Relaxed structures: WMoP2Br2

In WMoP2Br2, every Mo atom was replaced by Cr or Nb. Each began in the structure of WMoP2Br2, and the atoms and the lattice relaxed within its symmetry.

WMoP2Br2 (P-6m2), unstable to distortion according to a learned potential, relaxed in rev-vdW-DF2 (VASP):
{"group": "P-6m2", "cell": {"a": 3.225, "c": 12.414}, "sites": [["Br", "2h", "1/3", "2/3", 0.3488], ["Mo", "1f", "2/3", "1/3", 0.5], ["P", "2i", "2/3", "1/3", 0.1293], ["W", "1c", "1/3", "2/3", 0]]}

WCrP2Br2 (P-6m2), held on the lattice of WMoP2Br2, spin-polarized, relaxed in rev-vdW-DF2 (VASP):
{"group": "P-6m2", "cell": {"a": 3.225, "c": 12.412}, "sites": [["Br", "2h", "1/3", "2/3", 0.3649], ["Cr", "1f", "2/3", "1/3", 0.5], ["P", "2i", "2/3", "1/3", 0.1308], ["W", "1c", "1/3", "2/3", 0]]}
